Relaxed structures: HfSiO4

In HfSiO4, every Hf atom was replaced by Ti, Zr or Sn. Each began in the structure of HfSiO4, and the atoms and the lattice relaxed within its symmetry.

TiSiO4 (R-3m), held on the lattice of HfSiO4, relaxed in PBE (VASP):
{"group": "R-3m", "cell": {"a": 5.551, "c": 30.572}, "sites": [["O", "6c", 0, 0, 0.2406], ["O", "9d", 0, 0.5, 0.5], ["O", "9e", 0, 0.5, 0], ["Si", "6c", 0, 0, 0.185], ["Ti", "6c", 0, 0, 0.3043]]}
